Relaxed structures: SrCu2O2

The amount of B in SrCu2O2 was varied, by putting it in place of one Cu atom in cells of 50, 20 and 10 atoms. In each cell the atoms and the lattice relaxed.

SrCu2O2 (I41/amd), relaxed in PBEsol+U (Quantum ESPRESSO):
{"group": "I4_1/amd", "origin": 2, "cell": {"a": 5.403, "c": 9.864}, "sites": [["Cu", "8c", 0, 0, 0], ["O", "8e", 0, 0.25, 0.1289], ["Sr", "4b", 0, 0.25, 0.375]]}

B substituting for Cu in SrCu2O2 (I41/amd), 5% B, relaxed in r2SCAN (our DFT code):
50
Lattice="-0.0085 -0.085 9.8004 -8.2317 2.6528 4.8835 -2.7495 -8.1362 4.9746" pbc="T T T"
Sr -2.716 -0.003 2.432
Cu -1.249 -2.727 3.539
Sr -5.472 -0.066 4.869
O -2.77 -0.037 4.85
Sr -0.026 -0.047 4.896
O -2.762 -4.895 5.444
Cu -2.743 -1.834 5.388
B -2.751 -3.664 6.145
Cu -8.229 1.367 6.058
Cu -2.75 -6.469 6.479
Sr -5.439 -2.776 7.33
O -5.404 -0.099 7.3
O -2.737 -8.073 7.386
O -5.468 -5.46 7.433
O -8.271 -2.719 7.386
O -0.009 -0.062 7.368
O -2.775 -3.624 7.509
Cu -6.771 -0.087 8.511
Cu -4.06 -0.096 8.531
Cu -6.862 -5.463 8.619
Cu -1.356 -0.068 8.595
Cu -4.157 -5.508 8.752
O -8.133 -0.108 9.713
O -8.235 -5.443 9.838
Sr -8.141 -2.765 9.83
O -5.473 -2.835 9.808
Sr -2.746 -2.834 9.822
O -2.733 -0.1 9.784
O -2.76 -5.561 9.98
Cu -5.501 1.25 11.004
Cu -5.486 -6.888 11.117
Cu -5.46 -4.184 11.072
Cu -5.484 -1.487 11.056
O -2.747 -2.839 12.224
Sr -8.274 -0.115 12.205
O -5.553 -0.095 12.239
Sr -8.265 -5.482 12.285
O -5.446 -5.52 12.342
O -8.338 -2.797 12.264
Sr -2.75 -5.474 12.384
Cu -4.242 -2.819 13.335
Cu -6.955 -2.819 13.455
Cu -9.627 -2.849 13.604
O -5.577 -2.861 14.643
O -8.205 -5.541 14.739
O -8.248 -0.111 14.665
Sr -5.568 -5.496 14.781
Cu -8.262 -4.158 15.948
Cu -8.258 -1.444 15.942
Cu -9.619 -5.529 18.438

B substituting for Cu in SrCu2O2 (I41/amd), 5% B, relaxed in PBEsol (our DFT code):
50
Lattice="-0.0058 -0.0794 9.7375 -8.1648 2.6388 4.8513 -2.7243 -8.077 4.9379" pbc="T T T"
Sr -2.692 -0.006 2.422
Cu -1.225 -2.707 3.491
Sr -5.427 -0.064 4.837
O -2.747 -0.02 4.816
Sr -0.028 -0.045 4.868
Cu -2.725 -1.816 5.331
O -2.741 -4.874 5.391
Cu -8.163 1.357 6.017
B -2.725 -3.64 6.085
Cu -2.726 -6.431 6.435
O -5.357 -0.095 7.246
O -2.71 -8.024 7.347
O -8.195 -2.696 7.346
Sr -5.388 -2.749 7.277
O -0.009 -0.061 7.313
O -5.41 -5.416 7.376
O -2.729 -3.582 7.453
Cu -6.715 -0.082 8.458
Cu -4.03 -0.083 8.488
Cu -6.802 -5.419 8.555
Cu -1.339 -0.059 8.552
Cu -4.123 -5.466 8.707
O -5.422 -2.807 9.729
O -8.073 -0.102 9.658
O -2.71 -0.088 9.738
O -8.162 -5.397 9.777
Sr -2.72 -2.808 9.751
Sr -8.067 -2.743 9.765
O -2.734 -5.52 9.932
Cu -5.455 1.248 10.934
Cu -5.437 -6.825 11.049
Cu -5.408 -4.143 10.998
Cu -5.434 -1.471 10.984
O -2.721 -2.814 12.126
Sr -8.212 -0.107 12.123
Sr -8.196 -5.436 12.201
O -8.275 -2.774 12.175
O -5.505 -0.089 12.169
O -5.401 -5.466 12.274
Sr -2.723 -5.43 12.313
Cu -4.221 -2.789 13.219
Cu -6.897 -2.791 13.365
Cu -9.546 -2.823 13.523
O -8.138 -5.492 14.631
O -5.525 -2.828 14.553
O -8.179 -0.104 14.557
Sr -5.522 -5.45 14.687
Cu -8.192 -4.116 15.84
Cu -8.19 -1.425 15.838
Cu -9.531 -5.483 18.309

B substituting for Cu in SrCu2O2 (I41/amd), 5% B, relaxed in r2SCAN+rVV10 (our DFT code):
50
Lattice="-0.0095 -0.0871 9.7996 -8.1519 2.6304 4.8832 -2.7251 -8.0791 4.9768" pbc="T T T"
Sr -2.694 -0.005 2.436
Cu -1.229 -2.706 3.529
O -2.741 -0.03 4.844
Sr -5.425 -0.069 4.869
Sr -0.022 -0.047 4.895
O -2.734 -4.87 5.431
Cu -2.716 -1.82 5.389
B -2.725 -3.643 6.143
Cu -8.15 1.353 6.051
Cu -2.724 -6.434 6.476
Sr -5.391 -2.757 7.33
O -5.346 -0.099 7.287
O -2.713 -8.026 7.399
O -5.414 -5.429 7.427
O -8.178 -2.7 7.394
O -2.75 -3.619 7.51
Cu -6.7 -0.089 8.51
Cu -4.014 -0.098 8.529
Cu -6.798 -5.429 8.623
Cu -1.34 -0.068 8.598
Cu -4.122 -5.47 8.762
O -8.051 -0.111 9.72
O -5.419 -2.82 9.798
Sr -2.724 -2.816 9.82
Sr -8.075 -2.75 9.832
O -2.706 -0.101 9.798
O -8.159 -5.411 9.852
O -2.734 -5.516 10
Cu -5.451 1.237 11.005
Cu -5.436 -6.844 11.129
Cu -5.412 -4.159 11.071
Cu -5.433 -1.482 11.057
O -2.724 -2.819 12.214
Sr -8.21 -0.117 12.198
O -5.499 -0.099 12.248
O -2.735 -8.137 12.331
Sr -8.177 -5.449 12.288
O -8.267 -2.784 12.253
O -5.406 -5.48 12.358
Sr -2.725 -5.439 12.396
Cu -4.212 -2.8 13.327
Cu -6.894 -2.801 13.455
Cu -9.535 -2.832 13.611
O -8.172 -0.117 14.648
O -8.136 -5.508 14.732
O -5.527 -2.841 14.654
Sr -5.508 -5.464 14.789
Cu -8.184 -4.131 15.945
Cu -8.178 -1.438 15.937
Cu -9.529 -5.496 18.438

B substituting for Cu in SrCu2O2 (I41/amd), 5% B, relaxed in HSE06 (our DFT code):
50
Lattice="-0.0695 -0.0951 9.7501 -8.4043 2.6123 4.9064 -2.8832 -8.2036 4.9739" pbc="T T T"
Sr -2.775 -0.032 2.414
Cu -1.332 -2.757 3.537
O -2.827 -0.09 4.843
Sr -5.487 -0.138 4.893
O -2.815 -4.925 5.469
Cu -2.708 -1.852 5.523
Cu -8.418 1.313 6.047
B -2.922 -3.728 6.213
Cu -2.869 -6.54 6.436
O -5.584 -0.125 7.299
O -5.742 -5.668 7.42
Sr -5.753 -2.852 7.368
O -8.533 -2.781 7.403
O -3.407 -3.716 7.48
Cu -6.958 -0.11 8.51
Cu -4.192 -0.148 8.485
Cu -1.429 -0.096 8.518
Cu -7.099 -5.575 8.646
Cu -4.309 -5.582 8.648
Sr -2.893 -2.888 9.745
O -2.825 -0.174 9.702
O -8.341 -0.13 9.694
Sr -2.949 -8.234 9.822
O -5.739 -2.895 9.816
O -2.885 -5.629 9.894
O -8.479 -5.49 9.862
Sr -8.415 -2.797 9.86
Cu -5.673 -1.521 11.024
Cu -5.63 1.226 10.969
Cu -5.67 -6.98 11.093
Cu -5.675 -4.258 11.057
O -2.9 -2.904 12.173
Sr -8.362 -0.129 12.185
O -5.707 -0.127 12.213
Sr -8.557 -5.571 12.28
O -5.593 -5.605 12.315
O -11.237 -5.532 12.258
Sr -2.916 -5.527 12.29
O -8.546 -2.824 12.304
Cu -4.33 -2.893 13.372
Cu -7.13 -2.872 13.468
Cu -9.872 -2.919 13.602
O -5.715 -2.918 14.628
O -8.585 -0.183 14.613
O -8.426 -5.618 14.712
Sr -5.793 -5.576 14.738
Cu -8.544 -4.244 15.927
Cu -8.558 -1.52 15.887
O -11.315 -5.622 17.213
Cu -9.941 -5.609 18.429

B substituting for Cu in SrCu2O2 (I41/amd), 12.5% B, relaxed in r2SCAN (our DFT code):
20
Lattice="2.9965 2.8179 -4.9536 2.824 2.6007 4.6892 5.5942 -5.2232 0.0232" pbc="T T T"
Cu 8.414 -0.667 -3.138
Sr 5.658 2.761 -2.633
O 8.481 -2.432 -2.461
O 5.578 0.197 -2.52
Sr 5.801 -2.445 -2.401
Cu 4.131 0.051 -1.418
Cu 10.056 0.248 -1.298
Cu 7.001 0.146 -1.199
Sr 8.464 2.709 -0.289
O 5.777 2.657 -0.183
O 6.271 -1.653 -0.103
O 2.857 -0.056 -0.102
O 8.621 0.223 -0.141
Sr 3.031 2.744 -0.073
Cu 5.698 1.137 0.868
Cu 5.745 4.053 0.987
B 5.684 -1.647 1.128
O 5.509 -0.445 1.855
O 8.417 -2.508 2.407
Cu 4.251 2.622 3.481

B substituting for Cu in SrCu2O2 (I41/amd), 12.5% B, relaxed in PBEsol (our DFT code):
20
Lattice="2.9844 2.7978 -4.9165 2.7997 2.5921 4.6519 5.5513 -5.1876 0.0098" pbc="T T T"
Cu 8.351 -0.664 -3.117
Sr 5.616 2.746 -2.629
O 8.414 -2.423 -2.453
O 5.557 0.201 -2.526
Sr 5.763 -2.429 -2.384
Cu 4.099 0.057 -1.444
Cu 9.99 0.247 -1.294
Cu 6.941 0.143 -1.179
Sr 8.408 2.695 -0.309
O 5.746 2.641 -0.204
O 6.231 -1.639 -0.104
O 2.851 -0.052 -0.111
O 8.562 0.226 -0.137
Sr 3.022 2.732 -0.076
Cu 5.664 1.152 0.878
Cu 5.707 4.033 0.964
B 5.639 -1.626 1.128
O 5.455 -0.426 1.854
O 8.343 -2.49 2.362
Cu 4.224 2.61 3.438

B substituting for Cu in SrCu2O2 (I41/amd), 12.5% B, relaxed in r2SCAN+rVV10 (our DFT code):
20
Lattice="2.9614 2.7929 -4.978 2.7561 2.5743 4.6894 5.5232 -5.2046 0.0042" pbc="T T T"
Cu 8.295 -0.691 -3.168
Sr 5.565 2.739 -2.658
O 5.497 0.183 -2.569
O 8.355 -2.448 -2.486
Sr 5.675 -2.461 -2.438
Cu 4.073 0.05 -1.439
Cu 9.917 0.208 -1.327
Cu 6.893 0.128 -1.234
Sr 8.365 2.677 -0.321
O 8.491 0.191 -0.162
O 5.682 2.628 -0.221
O 6.125 -1.658 -0.146
O 2.834 -0.048 -0.089
Sr 2.965 2.706 -0.088
Cu 5.621 1.125 0.849
Cu 5.637 4.015 0.957
B 5.602 -1.654 1.114
O 5.489 -0.45 1.855
O 8.283 -2.533 2.367
Cu 4.172 2.592 3.48

B substituting for Cu in SrCu2O2 (I41/amd), 12.5% B, relaxed in HSE06 (our DFT code):
20
Lattice="2.9996 2.8418 -4.9083 2.9587 2.6264 4.7281 5.6797 -5.2163 0.1002" pbc="T T T"
Cu 8.579 -0.668 -3.057
Sr 5.77 2.759 -2.555
O 5.663 0.221 -2.43
Sr 6.002 -2.383 -2.312
O 8.654 -2.421 -2.329
Cu 4.208 0.049 -1.325
Cu 7.145 0.184 -1.11
Sr 8.569 2.747 -0.156
O 2.864 -0.104 -0.079
O 5.899 2.678 -0.097
O 6.415 -1.612 -0.003
O 8.79 0.285 -0.021
Sr 3.093 2.83 -0.019
Cu 5.758 1.148 0.947
Cu 5.912 4.07 1.085
B 5.774 -1.625 1.196
O 5.493 -0.446 1.902
O 8.645 -2.394 2.535
Cu 4.389 2.667 3.544
Cu 7.239 -2.493 3.733

B substituting for Cu in SrCu2O2 (I41/amd), 25% B, relaxed in r2SCAN (our DFT code) (doubtful: the cell's symmetry or starting geometry may have kept it from a lower structure):
10
Lattice="0.0009 -6.6756 0.5891 -5.0057 -0.0006 0.0003 2.503 -2.8002 -4.2453" pbc="T T T"
O -2.502 -5.437 -3.91
Sr 0.001 -6.287 -3.744
B -2.502 -4.604 -2.963
Cu -2.502 -7.942 -2.668
Sr 0 -2.92 -2.182
O -2.503 -3.772 -2.016
O 0.001 -5.471 -1.491
Cu -3.754 -6.542 -0.546
Cu -1.251 -6.541 -0.546
O -2.503 -0.937 -0.189

B substituting for Cu in SrCu2O2 (I41/amd), 25% B, relaxed in PBEsol (our DFT code) (doubtful: the cell's symmetry or starting geometry may have kept it from a lower structure):
10
Lattice="0.0004 -6.6129 0.6027 -4.9614 -0.0009 0.0002 2.4806 -2.761 -4.1984" pbc="T T T"
O -2.48 -5.406 -3.861
Sr 0 -6.235 -3.688
B -2.481 -4.551 -2.923
Cu -2.48 -7.858 -2.621
Sr 0 -2.867 -2.158
O -2.481 -3.697 -1.984
O 0 -5.394 -1.458
Cu -3.721 -6.477 -0.522
Cu -1.24 -6.477 -0.522
O -2.481 -0.946 -0.189

B substituting for Cu in SrCu2O2 (I41/amd), 25% B, relaxed in PBEsol+U (Quantum ESPRESSO) (doubtful: the cell's symmetry or starting geometry may have kept it from a lower structure):
10
Lattice="0.0008 -6.631 0.4578 -5.0588 -0.0006 0.0003 2.5295 -2.8689 -4.2894" pbc="T T T"
O -2.529 -5.467 -4.01
Sr 0.001 -6.261 -3.864
B -2.529 -4.639 -3.045
Cu -2.529 -7.954 -2.816
Sr 0 -3.016 -2.227
O -2.529 -3.811 -2.08
O 0.001 -5.452 -1.642
Cu -3.793 -6.52 -0.672
Cu -1.264 -6.52 -0.672
O -2.529 -0.956 -0.16

B substituting for Cu in SrCu2O2 (I41/amd), 25% B, relaxed in r2SCAN+rVV10 (our DFT code) (doubtful: the cell's symmetry or starting geometry may have kept it from a lower structure):
10
Lattice="0.0008 -6.6251 0.6196 -4.9649 -0.0006 0.0003 2.4825 -2.7566 -4.211" pbc="T T T"
O -2.482 -5.395 -3.864
Sr 0.001 -6.238 -3.699
B -2.482 -4.552 -2.926
Cu -2.482 -7.865 -2.616
Sr 0 -2.866 -2.153
O -2.482 -3.71 -1.988
O 0.001 -5.399 -1.451
Cu -3.723 -6.487 -0.51
Cu -1.24 -6.486 -0.511
O -2.482 -0.949 -0.19

B substituting for Cu in SrCu2O2 (I41/amd), 25% B, relaxed in HSE06 (our DFT code) (doubtful: the cell's symmetry or starting geometry may have kept it from a lower structure):
10
Lattice="0.0008 -6.7595 0.3137 -5.1752 -0.0006 0.0003 2.5877 -3.0221 -4.3757" pbc="T T T"
O -2.587 -5.583 -4.153
Sr 0.001 -6.397 -4.023
B -2.587 -4.802 -3.164
Cu -2.587 -8.182 -3.007
Sr 0 -3.206 -2.305
O -2.587 -4.02 -2.175
O 0.001 -5.68 -1.783
Cu -3.881 -6.671 -0.819
Cu -1.293 -6.67 -0.819
O -2.587 -0.901 -0.169
